Zr4MnAl7 (Amm2)

Zr4MnAl7 was derived from ZrMn2 (P63/mmc) by replacing 87.5% of the Mn by Al in an ordered pattern.

PBEsol: plane-wave DFT (VASP), gave the structure
MACE-MPA-0: machine-learned potential, relaxed for itself
r2SCAN: meta-GGA DFT (VASP), at the PBEsol geometry

Computing times, on virtual CPUs of a shared Intel Xeon server
Method | k-points | One run
PBEsol (VASP) | 7×7×4 | 2 min on 8 CPUs
r2SCAN (VASP) | 7×7×4 | 10 min on 6 CPUs
MACE-MPA-0 | n/a | under 1 s on 1 CPU
One run is the wall time to compute the 12-atom cell from scratch, at fixed geometry with those k-points, plus any analysis of its bands, orbitals and charges, which differs between methods.

The density of states is a broadened average over interpolated bands, and can be 20% or more from the value at the Fermi level itself. The spins were started parallel, and another order may lie lower.

Method | Spin moment per atom (μB) | Volume per atom (Å³) | Bulk modulus (GPa) | Density of states within 0.4 eV of E_F (states/eV per atom)
PBEsol | 0.19 | 17.07 | n/a | 0.71
MACE-MPA-0 | n/a | 17.43 | 116 | n/a
r2SCAN | 0.23 | n/a | n/a | 0.56

It has no band gap in PBEsol, and the states at the Fermi level are mainly Zr d and Mn d.

At 0 K, MACE-MPA-0 finds no imaginary vibration in a supercell of 48 atoms. Its PBEsol energy of mixing from ZrMn2 and ZrAl2 in the P63/mmc structure is +17 meV/atom.

data_Zr4MnAl7
_symmetry_space_group_name_H-M 'Amm2'
_symmetry_Int_Tables_number 38
_cell_length_a 8.623
_cell_length_b 5.254
_cell_length_c 9.044
_cell_angle_alpha 90
_cell_angle_beta 90
_cell_angle_gamma 90
loop_
_atom_site_label
_atom_site_fract_x
_atom_site_fract_y
_atom_site_fract_z
Al1 0.2577 0 0.0069
Al2 0 0 0.8313
Al3 0.5 0.2417 0.4097
Mn1 0.5 0 0.1682
Al4 0 0.2564 0.0857
Zr1 0.3183 0 0.6664
Zr2 0.1861 0 0.3316